Relaxed structures: La2FeAlSe6

In La2FeAlSe6, every Al atom was replaced by Sc or Ti. Each began in the structure of La2FeAlSe6, and the atoms and the lattice relaxed within its symmetry.

La2FeScSe6 (Fm-3m), held on the lattice of La2FeAlSe6, spin-polarized, relaxed in PBEsol (VASP):
{"group": "Fm-3m", "cell": {"a": 9.62}, "sites": [["Fe", "4a", 0, 0, 0], ["La", "8c", 0.25, 0.25, 0.25], ["Sc", "4b", 0, 0, 0.5], ["Se", "24e", 0, 0, 0.2389]]}
